Relaxed structures: SrSnHfTiO6

In SrSnHfTiO6, every Sr atom was replaced by Ca, Ba or Pb. Each began in the structure of SrSnHfTiO6, and the atoms and the lattice relaxed within its symmetry.

SrSnHfTiO6 (F-43m), unstable to distortion according to a learned potential, relaxed in PBEsol (VASP):
{"group": "F-43m", "cell": {"a": 7.989}, "sites": [["Hf", "4a", 0, 0, 0], ["O", "24f", 0, 0, 0.2563], ["Sn", "4d", 0.25, 0.25, 0.75], ["Sr", "4c", 0.25, 0.25, 0.25], ["Ti", "4b", 0, 0, 0.5]]}

CaSnHfTiO6 (F-43m), unstable to distortion according to a learned potential, relaxed in PBEsol (VASP):
{"group": "F-43m", "cell": {"a": 7.949}, "sites": [["Ca", "4c", 0.25, 0.25, 0.25], ["Hf", "4a", 0, 0, 0], ["O", "24f", 0, 0, 0.2564], ["Sn", "4d", 0.25, 0.25, 0.75], ["Ti", "4b", 0, 0, 0.5]]}

CaSnHfTiO6 (F-43m), held on the lattice of SrSnHfTiO6, relaxed in PBEsol (VASP):
{"group": "F-43m", "cell": {"a": 7.989}, "sites": [["Ca", "4c", 0.25, 0.25, 0.25], ["Hf", "4a", 0, 0, 0], ["O", "24f", 0, 0, 0.2564], ["Sn", "4d", 0.25, 0.25, 0.75], ["Ti", "4b", 0, 0, 0.5]]}
